Magnetic moments of Er2CoGe2 (C2/m)

The starting structure is Materials Project mp-1095140.

Method
VASP relaxed the atoms and the lattice in PBE, with PBE PAW potentials (Co, Ge_d, Er_3), a 520 eV cutoff, Gaussian smearing of 0.1 eV and 7×7×3 k-points along the computed cell's own vectors. The spins are collinear and spin–orbit coupling is left out, so no moment has an orbital part. An atom's moment is the part within a sphere round it, so the atoms' moments needn't add up to the cell's.

Computing times, on virtual CPUs of a shared Intel Xeon server
Method | k-points | Work | Runs | Total CPU time
PBE (VASP) | 7×7×3 | 1 cell of 10 atoms, relaxed | 8 | 8.4 h
A total includes any relaxation, mostly from another method's geometry, and further runs for band edges, spin states, other properties or references, whose cells and meshes can differ.

The 4f electrons of Er are frozen in the core, as in Er³⁺, so no computed moment includes theirs. By Hund's rules the free ion has 9 μB, from spin and orbit together, and a crystal's field can lower that. The PBE formation energy is against the pure elements, each relaxed by the same method, and has no fitted corrections. In a test on known compounds, such values lay typically 0.05 eV per atom from measured enthalpies, and over 0.18 in one case of ten. It doesn't show whether the crystal is stable against other compounds.

Results
Net spin moment of the 10-atom cell, without the 4f electrons of Er: PBE gives 0.00 μB
Formation energy: PBE gives −0.755 eV/atom
Volume: PBE gives 19.34 Å³ per atom

In PBE the state given has no atom with a moment of 0.1 μB or more, and no gap or one of under 0.1 eV. Its spins started with sizes of 2.5 μB on Co. The crystal was first relaxed from a start with parallel spins, and two other patterns of signs were then tried at that geometry. Both ended with much the same moments as the first. An order that wasn't tried may lie lower. The relaxation kept the symmetry of the atoms and their starting spins. Any distortions of under 0.02 Å were then averaged out.

Structure
The crystal is monoclinic (C2/m). Its 10-atom cell in POSCAR format:
Er2CoGe2
1.0
5.1673 -2.0845 -0.0051
5.1673 2.0845 -0.0051
-4.6514 0 8.9803
Co Ge Er
2 4 4
Direct
0.7255 0.7255 0.3443
0.2745 0.2745 0.6557
0.5154 0.5154 0.8779
0.4846 0.4846 0.1221
0.6564 0.6564 0.5608
0.3436 0.3436 0.4392
0.8114 0.8114 0.8842
0.1886 0.1886 0.1158
0.9941 0.9941 0.6673
0.0059 0.0059 0.3327

Spin moments in μB, without the 4f electrons of Er, in the same order of atoms:
PBE: 0.00 0.00 0.00 0.00 0.00 0.00 0.00 0.00 0.00 0.00